Relaxed structures: HfNi

Films of HfNi with (001) faces were cut to different thicknesses. Each has the bulk's composition, and bare surfaces. The in-plane lattice was held at the bulk's, and all atoms relaxed.

The (001) surface of HfNi (Cmcm), 6.0 Å film, relaxed in PBEsol (VASP):
6
Lattice="5.1109 -0.0002 0 -1.0104 3.0509 0 0 0 17.0096" pbc="T T F"
Ni 0.252 1.776 6.582
Hf 2.841 2.634 6.612
Hf 1.299 0.43 8.505
Ni 3.795 1.257 8.505
Ni 0.252 1.776 10.427
Hf 2.841 2.634 10.397

The (001) surface of HfNi (Cmcm), 8.0 Å film, relaxed in PBEsol (VASP):
8
Lattice="5.1109 -0.0002 0 -1.0104 3.0509 0 0 0 19.0143" pbc="T T F"
Ni 0.292 1.789 6.558
Hf 2.874 2.645 6.61
Hf 1.31 0.434 8.468
Ni 3.843 1.273 8.502
Ni 0.258 1.778 10.513
Hf 2.791 2.617 10.546
Hf 1.227 0.406 12.404
Ni 3.809 1.261 12.457

The (001) surface of HfNi (Cmcm), 10.0 Å film, relaxed in PBEsol (VASP):
10
Lattice="5.1109 -0.0002 0 -1.0104 3.0509 0 0 0 21.0191" pbc="T T F"
Ni 0.268 1.782 6.559
Hf 2.85 2.636 6.615
Hf 1.293 0.428 8.47
Ni 3.812 1.262 8.495
Ni 0.235 1.771 10.51
Hf 2.801 2.62 10.51
Hf 1.293 0.428 12.549
Ni 3.812 1.262 12.524
Hf 2.85 2.636 14.404
Ni 0.268 1.782 14.46

The (001) surface of HfNi (Cmcm), 12.0 Å film, relaxed in PBEsol (VASP):
12
Lattice="5.1109 -0.0002 0 -1.0104 3.0509 0 0 0 23.0239" pbc="T T F"
Ni 0.313 1.797 6.556
Hf 2.894 2.651 6.608
Hf 1.328 0.44 8.47
Ni 3.847 1.274 8.49
Ni 0.265 1.781 10.498
Hf 2.822 2.627 10.517
Hf 1.279 0.423 12.507
Ni 3.836 1.27 12.526
Ni 0.254 1.777 14.534
Hf 2.772 2.611 14.554
Hf 1.207 0.4 16.416
Ni 3.787 1.254 16.468
